Relaxed structures: ScPtF6

In ScPtF6, every Pt atom was replaced by Ni or Pd. Each began in the structure of ScPtF6, and the atoms and the lattice relaxed within its symmetry.

ScPtF6 (P-1), relaxed in PBEsol (our DFT code):
{"group": "P-1", "cell": {"a": 5.235, "b": 5.325, "c": 5.546, "alpha": 62.64, "beta": 89.83, "gamma": 61.15}, "sites": [["F", "2i", 0.1286, 0.1167, 0.246], ["F", "2i", 0.2416, 0.1244, 0.7517], ["F", "2i", 0.3829, 0.4682, 0.2664], ["Pt", "1a", 0, 0, 0], ["Sc", "1f", 0.5, 0, 0.5]]}

ScPtF6 (P-1), relaxed in r2SCAN+SOC (our DFT code):
{"group": "P-1", "cell": {"a": 5.129, "b": 5.158, "c": 5.562, "alpha": 63.76, "beta": 89.58, "gamma": 61.19}, "sites": [["F", "2i", 0.1168, 0.1307, 0.2472], ["F", "2i", 0.2381, 0.146, 0.7495], ["F", "2i", 0.4051, 0.4681, 0.2664], ["Pt", "1a", 0, 0, 0], ["Sc", "1f", 0.5, 0, 0.5]]}

ScPtF6 (P-1), relaxed in HSE06 (our DFT code):
{"group": "P-1", "cell": {"a": 5.406, "b": 5.502, "c": 5.58, "alpha": 61.9, "beta": 89.9, "gamma": 61.21}, "sites": [["F", "2i", 0.1532, 0.0864, 0.2503], ["F", "2i", 0.2477, 0.0921, 0.7582], ["F", "2i", 0.3536, 0.4683, 0.2653], ["Pt", "1a", 0, 0, 0], ["Sc", "1f", 0.5, 0, 0.5]]}

ScNiF6 (R-3), spin-polarized, relaxed in PBEsol (our DFT code) (doubtful):
{"group": "R-3", "cell": {"a": 5.121, "c": 13.404}, "sites": [["F", "18f", 0.0155, 0.3982, 0.747], ["Ni", "3a", 0, 0, 0], ["Sc", "3b", 0, 0, 0.5]]}

ScNiF6 (started in R-3), spin-polarized, relaxed in HSE06 (our DFT code):
{"group": "P-1", "cell": {"a": 5.388, "b": 5.389, "c": 5.46, "alpha": 60.46, "beta": 60.45, "gamma": 60.01}, "sites": [["F", "2i", 0.1732, 0.7588, 0.758], ["F", "2i", 0.2422, 0.6903, 0.2409], ["F", "2i", 0.3093, 0.1739, 0.7582], ["Ni", "1a", 0, 0, 0], ["Sc", "1h", 0.5, 0.5, 0.5]]}

ScPdF6 (P-1), relaxed in PBEsol (our DFT code):
{"group": "P-1", "cell": {"a": 5.212, "b": 5.253, "c": 5.503, "alpha": 62.26, "beta": 89.88, "gamma": 61.29}, "sites": [["F", "2i", 0.1274, 0.1157, 0.2468], ["F", "2i", 0.2435, 0.1226, 0.7543], ["F", "2i", 0.3769, 0.4796, 0.261], ["Pd", "1a", 0, 0, 0], ["Sc", "1f", 0.5, 0, 0.5]]}

ScPdF6 (P-1), relaxed in r2SCAN+SOC (our DFT code):
{"group": "P-1", "cell": {"a": 5.111, "b": 5.122, "c": 5.514, "alpha": 63.04, "beta": 89.77, "gamma": 61.34}, "sites": [["F", "2i", 0.1144, 0.1306, 0.2463], ["F", "2i", 0.2412, 0.1407, 0.7526], ["F", "2i", 0.3956, 0.4807, 0.2602], ["Pd", "1a", 0, 0, 0], ["Sc", "1f", 0.5, 0, 0.5]]}

ScPdF6 (P-1), relaxed in HSE06 (our DFT code):
{"group": "P-1", "cell": {"a": 5.374, "b": 5.436, "c": 5.537, "alpha": 61.66, "beta": 89.94, "gamma": 61.18}, "sites": [["F", "2i", 0.1517, 0.0855, 0.2504], ["F", "2i", 0.2487, 0.0898, 0.7611], ["F", "2i", 0.3477, 0.4785, 0.2609], ["Pd", "1a", 0, 0, 0], ["Sc", "1f", 0.5, 0, 0.5]]}

ScNiF6 (P-1), held on the lattice of ScPtF6, spin-polarized, relaxed in r2SCAN (our DFT code):
{"group": "P-1", "cell": {"a": 5.12, "b": 5.153, "c": 5.554, "alpha": 63.69, "beta": 89.61, "gamma": 61.2}, "sites": [["F", "2i", 0.1439, 0.079, 0.2586], ["F", "2i", 0.2636, 0.08, 0.7781], ["F", "2i", 0.3152, 0.5165, 0.2384], ["Ni", "1a", 0, 0, 0], ["Sc", "1f", 0.5, 0, 0.5]]}

ScNiF6 (P-1), held on the lattice of ScPtF6, spin-polarized, relaxed in HSE06 (our DFT code):
{"group": "P-1", "cell": {"a": 5.409, "b": 5.51, "c": 5.582, "alpha": 61.88, "beta": 89.93, "gamma": 61.19}, "sites": [["F", "2i", 0.219, 0.0094, 0.2542], ["F", "2i", 0.2464, 0.5159, 0.2417], ["F", "2i", 0.2604, 0.0026, 0.7761], ["Ni", "1a", 0, 0, 0], ["Sc", "1f", 0.5, 0, 0.5]]}

ScNiF6 (P-1), held on the lattice of ScPtF6, spin-polarized, relaxed in PBEsol (SIESTA) (doubtful):
{"group": "P-1", "cell": {"a": 5.04, "b": 5.059, "c": 5.514, "alpha": 63.6, "beta": 89.68, "gamma": 61.52}, "sites": [["F", "2i", 0.1275, 0.1001, 0.2467], ["F", "2i", 0.2515, 0.1004, 0.7755], ["F", "2i", 0.3406, 0.5084, 0.2489], ["Ni", "1a", 0, 0, 0], ["Sc", "1f", 0.5, 0, 0.5]]}
